Relaxed structures: LiBa5Nb4O15

In LiBa5Nb4O15, one O atom in 15 (site 1 of 3) was replaced by N, F or S. All runs used one cell of 25 atoms, in which the atoms and the lattice relaxed.

LiBa5Nb4O15 (R-3m), relaxed in r2SCAN+D3(BJ):
{"group": "R-3m", "cell": {"a": 5.784, "c": 35.616}, "sites": [["Ba", "3b", 0, 0, 0.5], ["Ba", "6c", 0, 0, 0.0966], ["Ba", "6c", 0, 0, 0.3023], ["Li", "3a", 0, 0, 0], ["Nb", "6c", 0, 0, 0.1998], ["Nb", "6c", 0, 0, 0.3978], ["O", "9d", 0, 0.5, 0.5], ["O", "18h", 0.0032, 0.5016, 0.8978], ["O", "18h", 0.0132, 0.5066, 0.2967]]}

LiBa5Nb4O15 (R-3m), relaxed in HSE06:
{"group": "R-3m", "cell": {"a": 5.786, "c": 35.643}, "sites": [["Ba", "3b", 0, 0, 0.5], ["Ba", "6c", 0, 0, 0.0967], ["Ba", "6c", 0, 0, 0.3022], ["Li", "3a", 0, 0, 0], ["Nb", "6c", 0, 0, 0.1996], ["Nb", "6c", 0, 0, 0.3981], ["O", "9d", 0, 0.5, 0.5], ["O", "18h", 0.0042, 0.5021, 0.8975], ["O", "18h", 0.0155, 0.5078, 0.2961]]}

N substituting for O (site 1 of 3) in LiBa5Nb4O15 (R-3m), 1 in 15, relaxed in r2SCAN:
{"group": "C2/m", "cell": {"a": 10.077, "b": 5.815, "c": 12.389, "beta": 105.77}, "sites": [["Ba", "2d", 0, 0.5, 0.5], ["Ba", "4i", 0.1012, 0, 0.291], ["Ba", "4i", 0.2013, 0.5, 0.0951], ["Li", "2a", 0, 0, 0], ["N", "2c", 0, 0, 0.5], ["Nb", "4i", 0.0973, 0.5, 0.8079], ["Nb", "4i", 0.1907, 0, 0.5966], ["O", "4f", 0.25, 0.25, 0.5], ["O", "4i", 0.0956, 0.5, 0.3077], ["O", "4i", 0.2132, 0, 0.1113], ["O", "8j", 0.0497, 0.2594, 0.8903], ["O", "8j", 0.1551, 0.2439, 0.6949]]}

N substituting for O (site 1 of 3) in LiBa5Nb4O15 (R-3m), 1 in 15, relaxed in PBEsol:
{"group": "C2/m", "cell": {"a": 10.01, "b": 5.769, "c": 12.297, "beta": 105.69}, "sites": [["Ba", "2d", 0, 0.5, 0.5], ["Ba", "4i", 0.1004, 0, 0.2903], ["Ba", "4i", 0.201, 0.5, 0.0945], ["Li", "2a", 0, 0, 0], ["N", "2c", 0, 0, 0.5], ["Nb", "4i", 0.098, 0.5, 0.808], ["Nb", "4i", 0.1917, 0, 0.597], ["O", "4f", 0.25, 0.25, 0.5], ["O", "4i", 0.0952, 0.5, 0.3082], ["O", "4i", 0.2117, 0, 0.1101], ["O", "8j", 0.0493, 0.2575, 0.8908], ["O", "8j", 0.1556, 0.2456, 0.6957]]}

N substituting for O (site 1 of 3) in LiBa5Nb4O15 (R-3m), 1 in 15, relaxed in r2SCAN+D3(BJ):
{"group": "C2/m", "cell": {"a": 10.04, "b": 5.793, "c": 12.34, "beta": 105.75}, "sites": [["Ba", "2d", 0, 0.5, 0.5], ["Ba", "4i", 0.1007, 0, 0.2907], ["Ba", "4i", 0.2009, 0.5, 0.0949], ["Li", "2a", 0, 0, 0], ["N", "2c", 0, 0, 0.5], ["Nb", "4i", 0.0978, 0.5, 0.8082], ["Nb", "4i", 0.1911, 0, 0.5969], ["O", "4f", 0.25, 0.25, 0.5], ["O", "4i", 0.096, 0.5, 0.3076], ["O", "4i", 0.2125, 0, 0.1104], ["O", "8j", 0.0495, 0.2587, 0.8908], ["O", "8j", 0.1549, 0.2447, 0.6953]]}

N substituting for O (site 1 of 3) in LiBa5Nb4O15 (R-3m), 1 in 15, relaxed in HSE06:
{"group": "C2/m", "cell": {"a": 10.048, "b": 5.797, "c": 12.359, "beta": 105.77}, "sites": [["Ba", "2d", 0, 0.5, 0.5], ["Ba", "4i", 0.1016, 0, 0.2915], ["Ba", "4i", 0.2016, 0.5, 0.0953], ["Li", "2a", 0, 0, 0], ["N", "2c", 0, 0, 0.5], ["Nb", "4i", 0.0969, 0.5, 0.8073], ["Nb", "4i", 0.1904, 0, 0.5963], ["O", "4f", 0.25, 0.25, 0.5], ["O", "4i", 0.0954, 0.5, 0.308], ["O", "4i", 0.2142, 0, 0.1125], ["O", "8j", 0.0498, 0.2603, 0.8894], ["O", "8j", 0.1553, 0.243, 0.6942]]}

F substituting for O (site 1 of 3) in LiBa5Nb4O15 (R-3m), 1 in 15, relaxed in r2SCAN:
{"group": "C2/m", "cell": {"a": 10.15, "b": 5.796, "c": 12.392, "beta": 105.14}, "sites": [["Ba", "2d", 0, 0.5, 0.5], ["Ba", "4i", 0.0903, 0, 0.284], ["Ba", "4i", 0.1943, 0.5, 0.0897], ["F", "2c", 0, 0, 0.5], ["Li", "2a", 0, 0, 0], ["Nb", "4i", 0.1068, 0.5, 0.805], ["Nb", "4i", 0.2149, 0, 0.6048], ["O", "4f", 0.25, 0.25, 0.5], ["O", "4i", 0.099, 0.5, 0.3048], ["O", "4i", 0.2082, 0, 0.1118], ["O", "8j", 0.0534, 0.2613, 0.8902], ["O", "8j", 0.1485, 0.2472, 0.6924]]}

F substituting for O (site 1 of 3) in LiBa5Nb4O15 (R-3m), 1 in 15, relaxed in PBEsol:
{"group": "C2/m", "cell": {"a": 10.069, "b": 5.755, "c": 12.308, "beta": 105.2}, "sites": [["Ba", "2d", 0, 0.5, 0.5], ["Ba", "4i", 0.09, 0, 0.2823], ["Ba", "4i", 0.1941, 0.5, 0.0888], ["F", "2c", 0, 0, 0.5], ["Li", "2a", 0, 0, 0], ["Nb", "4i", 0.1065, 0.5, 0.8048], ["Nb", "4i", 0.2145, 0, 0.6047], ["O", "4f", 0.25, 0.25, 0.5], ["O", "4i", 0.0984, 0.5, 0.3045], ["O", "4i", 0.2068, 0, 0.1111], ["O", "8j", 0.0532, 0.2598, 0.8912], ["O", "8j", 0.1481, 0.2477, 0.6925]]}

F substituting for O (site 1 of 3) in LiBa5Nb4O15 (R-3m), 1 in 15, relaxed in r2SCAN+D3(BJ):
{"group": "C2/m", "cell": {"a": 10.109, "b": 5.776, "c": 12.347, "beta": 105.17}, "sites": [["Ba", "2d", 0, 0.5, 0.5], ["Ba", "4i", 0.0906, 0, 0.2838], ["Ba", "4i", 0.1945, 0.5, 0.0898], ["F", "2c", 0, 0, 0.5], ["Li", "2a", 0, 0, 0], ["Nb", "4i", 0.1067, 0.5, 0.8054], ["Nb", "4i", 0.2146, 0, 0.6049], ["O", "4f", 0.25, 0.25, 0.5], ["O", "4i", 0.0988, 0.5, 0.3043], ["O", "4i", 0.2076, 0, 0.1112], ["O", "8j", 0.0532, 0.2605, 0.8909], ["O", "8j", 0.1482, 0.2475, 0.6926]]}

F substituting for O (site 1 of 3) in LiBa5Nb4O15 (R-3m), 1 in 15, relaxed in HSE06:
{"group": "C2/m", "cell": {"a": 10.123, "b": 5.779, "c": 12.357, "beta": 105.1}, "sites": [["Ba", "2d", 0, 0.5, 0.5], ["Ba", "4i", 0.0895, 0, 0.2835], ["Ba", "4i", 0.1938, 0.5, 0.0895], ["F", "2c", 0, 0, 0.5], ["Li", "2a", 0, 0, 0], ["Nb", "4i", 0.1074, 0.5, 0.8041], ["Nb", "4i", 0.2157, 0, 0.6044], ["O", "4f", 0.25, 0.25, 0.5], ["O", "4i", 0.099, 0.5, 0.3058], ["O", "4i", 0.2089, 0, 0.1125], ["O", "8j", 0.0535, 0.2627, 0.8892], ["O", "8j", 0.1491, 0.2471, 0.6923]]}

S substituting for O (site 1 of 3) in LiBa5Nb4O15 (R-3m), 1 in 15, relaxed in r2SCAN:
{"group": "C2/m", "cell": {"a": 10.413, "b": 5.818, "c": 12.421, "beta": 103.62}, "sites": [["Ba", "2d", 0, 0.5, 0.5], ["Ba", "4i", 0.0887, 0, 0.2802], ["Ba", "4i", 0.1928, 0.5, 0.092], ["Li", "2a", 0, 0, 0], ["Nb", "4i", 0.1114, 0.5, 0.8091], ["Nb", "4i", 0.224, 0, 0.6089], ["O", "4f", 0.25, 0.25, 0.5], ["O", "4i", 0.0866, 0.5, 0.3081], ["O", "4i", 0.2136, 0, 0.102], ["O", "8j", 0.0507, 0.2623, 0.8882], ["O", "8j", 0.1727, 0.2466, 0.7037], ["S", "2c", 0, 0, 0.5]]}

S substituting for O (site 1 of 3) in LiBa5Nb4O15 (R-3m), 1 in 15, relaxed in PBEsol:
{"group": "C2/m", "cell": {"a": 10.325, "b": 5.775, "c": 12.332, "beta": 103.61}, "sites": [["Ba", "2d", 0, 0.5, 0.5], ["Ba", "4i", 0.0876, 0, 0.2791], ["Ba", "4i", 0.1918, 0.5, 0.0912], ["Li", "2a", 0, 0, 0], ["Nb", "4i", 0.112, 0.5, 0.8091], ["Nb", "4i", 0.2246, 0, 0.6091], ["O", "4f", 0.25, 0.25, 0.5], ["O", "4i", 0.0854, 0.5, 0.3084], ["O", "4i", 0.2121, 0, 0.1005], ["O", "8j", 0.0495, 0.2611, 0.8886], ["O", "8j", 0.1728, 0.2475, 0.7044], ["S", "2c", 0, 0, 0.5]]}

S substituting for O (site 1 of 3) in LiBa5Nb4O15 (R-3m), 1 in 15, relaxed in r2SCAN+D3(BJ):
{"group": "C2/m", "cell": {"a": 10.366, "b": 5.797, "c": 12.376, "beta": 103.64}, "sites": [["Ba", "2d", 0, 0.5, 0.5], ["Ba", "4i", 0.0882, 0, 0.2798], ["Ba", "4i", 0.1926, 0.5, 0.0917], ["Li", "2a", 0, 0, 0], ["Nb", "4i", 0.1116, 0.5, 0.8095], ["Nb", "4i", 0.224, 0, 0.609], ["O", "4f", 0.25, 0.25, 0.5], ["O", "4i", 0.0861, 0.5, 0.3075], ["O", "4i", 0.2126, 0, 0.1017], ["O", "8j", 0.051, 0.2616, 0.8889], ["O", "8j", 0.1724, 0.2471, 0.7039], ["S", "2c", 0, 0, 0.5]]}

S substituting for O (site 1 of 3) in LiBa5Nb4O15 (R-3m), 1 in 15, relaxed in HSE06:
{"group": "C2/m", "cell": {"a": 10.395, "b": 5.795, "c": 12.376, "beta": 103.48}, "sites": [["Ba", "2d", 0, 0.5, 0.5], ["Ba", "4i", 0.09, 0, 0.2809], ["Ba", "4i", 0.1939, 0.5, 0.0925], ["Li", "2a", 0, 0, 0], ["Nb", "4i", 0.11, 0.5, 0.8086], ["Nb", "4i", 0.2232, 0, 0.6084], ["O", "4f", 0.25, 0.25, 0.5], ["O", "4i", 0.0873, 0.5, 0.3084], ["O", "4i", 0.2161, 0, 0.1027], ["O", "8j", 0.0501, 0.2625, 0.887], ["O", "8j", 0.1728, 0.2465, 0.7031], ["S", "2c", 0, 0, 0.5]]}
